Cubic La3SnO from first principles

The starting structure is a calculated one from the Alexandria database (agm002304892).

The geometry is from r2SCAN (our DFT code, 500 eV cutoff) under symmetry constraints. Values from PBEsol (our DFT code) follow a separate relaxation.

Computing times, on virtual CPUs of a shared AMD EPYC server
Method | k-points | One run
r2SCAN (our DFT code) | 7×7×7 | 19 s on 1 CPU
PBEsol (our DFT code) | 7×7×7 | 14 s on 1 CPU
mTASK (VASP) | 7×7×7 | not given
HSE06 (our DFT code) | 6×6×6 | 41 s on 2 CPUs
HISS (our DFT code) | 6×6×6 | 44 s on 2 CPUs
One run is the wall time to compute the 5-atom cell from scratch, at fixed geometry with those k-points, plus any analysis of its bands, orbitals and charges, which differs between methods.

The plasma energy is the unscreened one, from the bands' slopes on the Fermi surface, which was sampled on a fine grid of its own, and not on the k-mesh. It is not the plasmon's energy, which is shifted by transitions between bands. Among metals that have been measured, Drude fits to optical data mostly come within 10% of such values for simple and noble metals. They are up to about 40% lower for transition metals and their compounds, and lower still for strongly correlated ones. The resistivity is only the part that phonons cause in a perfect, ordered crystal, by the Boltzmann equation with harmonic phonons and no thermal expansion. In tests, half of 74 compounds measured 1.1 to 2 times r2SCAN's value, or 1.2 to 2.1 times PBEsol's, in part from their defects. A quarter measured more, carbides often several times as much, and a few about a third less than was computed. Oxides are less sure: in IrO₂, both functionals give only about a quarter of a clean crystal's value. With a mean free path under about 3 nm a real metal's resistivity begins to saturate. That is left out, and may be why PBEsol puts titanium's and vanadium's about 25% high. Vanadium's is 60% high in r2SCAN, which makes its coupling too strong.

Cubic, Pm-3m (No. 221), with a = 5.060 Å
O 1b (1/2, 1/2, 1/2)
Sn 1a (0, 0, 0)
La 3c (0, 1/2, 1/2)

At 0 K, r2SCAN finds no imaginary vibration in a supercell of 40 atoms, though the machine-learned potential SevenNet-l3i5 finds it unstable, with imaginary vibration in a supercell of 40 atoms (down to 35i cm⁻¹).

Property | Method and value
Formation energy (eV/atom) | r2SCAN gives −1.679, PBEsol gives −1.603
Volume per atom (Å³) | r2SCAN gives 25.92, PBEsol gives 24.85
Resistivity from phonons at 300 K (mean over directions), in μΩ cm | r2SCAN gives 42.4, PBEsol gives 31.7
Drude plasma energy (mean over directions), in eV | r2SCAN gives 4.75, PBEsol gives 4.80

It has no band gap in r2SCAN, and the states at the Fermi level are mainly La d. It has none in HSE06 or HISS either. rSCAN in the program GPAW has no result, as it didn't converge within the allowed steps.